Relaxed structures: In2AlNAs2

Biaxial strain was applied to In2AlNAs2 in the (001) plane. Positive strain is tensile. Indices refer to the conventional cell of the ordered crystal (I-4m2). The atoms and the rest of the lattice relaxed, so that the only stress is the imposed one.

In2AlNAs2 (I-4m2), relaxed in MS1 (VASP):
{"group": "I-4m2", "cell": {"a": 3.981, "c": 16.692}, "sites": [["Al", "2c", 0, 0.5, 0.25], ["As", "4e", 0, 0, 0.1653], ["In", "4f", 0, 0.5, 0.5652], ["N", "2b", 0, 0, 0.5]]}

In2AlNAs2 (I-4m2), relaxed in r2SCAN+rVV10 (VASP):
{"group": "I-4m2", "cell": {"a": 3.953, "c": 16.595}, "sites": [["Al", "2c", 0, 0.5, 0.25], ["As", "4e", 0, 0, 0.1653], ["In", "4f", 0, 0.5, 0.565], ["N", "2b", 0, 0, 0.5]]}

In2AlNAs2 (I-4m2), -0.5% biaxial strain in the (001) plane, relaxed in r2SCAN (VASP):
{"group": "I-4m2", "cell": {"a": 3.942, "c": 16.75}, "sites": [["Al", "2c", 0, 0.5, 0.25], ["As", "4e", 0, 0, 0.1655], ["In", "4f", 0, 0.5, 0.5654], ["N", "2b", 0, 0, 0.5]]}

In2AlNAs2 (I-4m2), -0.5% biaxial strain in the (001) plane, relaxed in PBEsol (VASP):
{"group": "I-4m2", "cell": {"a": 3.934, "c": 16.728}, "sites": [["Al", "2c", 0, 0.5, 0.25], ["As", "4e", 0, 0, 0.1649], ["In", "4f", 0, 0.5, 0.5649], ["N", "2b", 0, 0, 0.5]]}

In2AlNAs2 (I-4m2), -0.5% biaxial strain in the (001) plane, relaxed in MS1 (VASP):
{"group": "I-4m2", "cell": {"a": 3.961, "c": 16.789}, "sites": [["Al", "2c", 0, 0.5, 0.25], ["As", "4e", 0, 0, 0.1654], ["In", "4f", 0, 0.5, 0.5654], ["N", "2b", 0, 0, 0.5]]}

In2AlNAs2 (I-4m2), +0.5% biaxial strain in the (001) plane, relaxed in r2SCAN (VASP):
{"group": "I-4m2", "cell": {"a": 3.982, "c": 16.558}, "sites": [["Al", "2c", 0, 0.5, 0.25], ["As", "4e", 0, 0, 0.1654], ["In", "4f", 0, 0.5, 0.565], ["N", "2b", 0, 0, 0.5]]}

In2AlNAs2 (I-4m2), +0.5% biaxial strain in the (001) plane, relaxed in PBEsol (VASP):
{"group": "I-4m2", "cell": {"a": 3.974, "c": 16.531}, "sites": [["Al", "2c", 0, 0.5, 0.25], ["As", "4e", 0, 0, 0.1648], ["In", "4f", 0, 0.5, 0.5645], ["N", "2b", 0, 0, 0.5]]}

In2AlNAs2 (I-4m2), +0.5% biaxial strain in the (001) plane, relaxed in MS1 (VASP):
{"group": "I-4m2", "cell": {"a": 4.0, "c": 16.599}, "sites": [["Al", "2c", 0, 0.5, 0.25], ["As", "4e", 0, 0, 0.1652], ["In", "4f", 0, 0.5, 0.565], ["N", "2b", 0, 0, 0.5]]}

In2AlNAs2 (I-4m2), +1% biaxial strain in the (001) plane, relaxed in r2SCAN (VASP):
{"group": "I-4m2", "cell": {"a": 4.002, "c": 16.46}, "sites": [["Al", "2c", 0, 0.5, 0.25], ["As", "4e", 0, 0, 0.1653], ["In", "4f", 0, 0.5, 0.5648], ["N", "2b", 0, 0, 0.5]]}

In2AlNAs2 (I-4m2), +1% biaxial strain in the (001) plane, relaxed in PBEsol (VASP):
{"group": "I-4m2", "cell": {"a": 3.993, "c": 16.431}, "sites": [["Al", "2c", 0, 0.5, 0.25], ["As", "4e", 0, 0, 0.1647], ["In", "4f", 0, 0.5, 0.5643], ["N", "2b", 0, 0, 0.5]]}

In2AlNAs2 (I-4m2), +1% biaxial strain in the (001) plane, relaxed in MS1 (VASP):
{"group": "I-4m2", "cell": {"a": 4.02, "c": 16.51}, "sites": [["Al", "2c", 0, 0.5, 0.25], ["As", "4e", 0, 0, 0.1651], ["In", "4f", 0, 0.5, 0.5649], ["N", "2b", 0, 0, 0.5]]}

In2AlNAs2 (I-4m2), +1% biaxial strain in the (001) plane, relaxed in r2SCAN+rVV10 (VASP):
{"group": "I-4m2", "cell": {"a": 3.992, "c": 16.4}, "sites": [["Al", "2c", 0, 0.5, 0.25], ["As", "4e", 0, 0, 0.1651], ["In", "4f", 0, 0.5, 0.5646], ["N", "2b", 0, 0, 0.5]]}

In2AlNAs2 (I-4m2), +1% biaxial strain in the (001) plane, other dimensions held, relaxed in r2SCAN (VASP):
{"group": "I-4m2", "cell": {"a": 4.002, "c": 16.655}, "sites": [["Al", "2c", 0, 0.5, 0.25], ["As", "4e", 0, 0, 0.1654], ["In", "4f", 0, 0.5, 0.5651], ["N", "2b", 0, 0, 0.5]]}

In2AlNAs2 (I-4m2), +1% biaxial strain in the (001) plane, other dimensions held, relaxed in PBEsol (VASP):
{"group": "I-4m2", "cell": {"a": 3.993, "c": 16.63}, "sites": [["Al", "2c", 0, 0.5, 0.25], ["As", "4e", 0, 0, 0.1648], ["In", "4f", 0, 0.5, 0.5646], ["N", "2b", 0, 0, 0.5]]}

In2AlNAs2 (I-4m2), +1% biaxial strain in the (001) plane, other dimensions held, relaxed in MS1 (VASP):
{"group": "I-4m2", "cell": {"a": 4.02, "c": 16.692}, "sites": [["Al", "2c", 0, 0.5, 0.25], ["As", "4e", 0, 0, 0.1652], ["In", "4f", 0, 0.5, 0.5651], ["N", "2b", 0, 0, 0.5]]}
